Relaxed structures: KF

In KF, a fraction x of the F atoms was replaced by Br. Every composition used one cell of 8 atoms with 4 of these sites, and the atoms and the lattice relaxed.

K4BrF3 (Pm-3m), unstable to distortion according to a learned potential, relaxed in LDA (ABINIT):
{"group": "Pm-3m", "cell": {"a": 5.647}, "sites": [["Br", "1b", 0.5, 0.5, 0.5], ["F", "3d", 0, 0, 0.5], ["K", "1a", 0, 0, 0], ["K", "3c", 0, 0.5, 0.5]]}

K2BrF (P4/mmm), relaxed in PBEsol (VASP):
{"group": "P4/mmm", "cell": {"a": 4.338, "c": 6.137}, "sites": [["Br", "1b", 0, 0, 0.5], ["F", "1c", 0.5, 0.5, 0], ["K", "1a", 0, 0, 0], ["K", "1d", 0.5, 0.5, 0.5]]}

K2BrF (P4/mmm), relaxed in LDA (ABINIT):
{"group": "P4/mmm", "cell": {"a": 4.219, "c": 5.968}, "sites": [["Br", "1b", 0, 0, 0.5], ["F", "1c", 0.5, 0.5, 0], ["K", "1a", 0, 0, 0], ["K", "1d", 0.5, 0.5, 0.5]]}

K4Br3F (Pm-3m), unstable to distortion according to a learned potential, relaxed in PBEsol (VASP):
{"group": "Pm-3m", "cell": {"a": 6.373}, "sites": [["Br", "3c", 0, 0.5, 0.5], ["F", "1a", 0, 0, 0], ["K", "1b", 0.5, 0.5, 0.5], ["K", "3d", 0, 0, 0.5]]}

K4Br3F (Pm-3m), unstable to distortion according to a learned potential, relaxed in LDA (ABINIT):
{"group": "Pm-3m", "cell": {"a": 6.197}, "sites": [["Br", "3c", 0, 0.5, 0.5], ["F", "1a", 0, 0, 0], ["K", "1b", 0.5, 0.5, 0.5], ["K", "3d", 0, 0, 0.5]]}
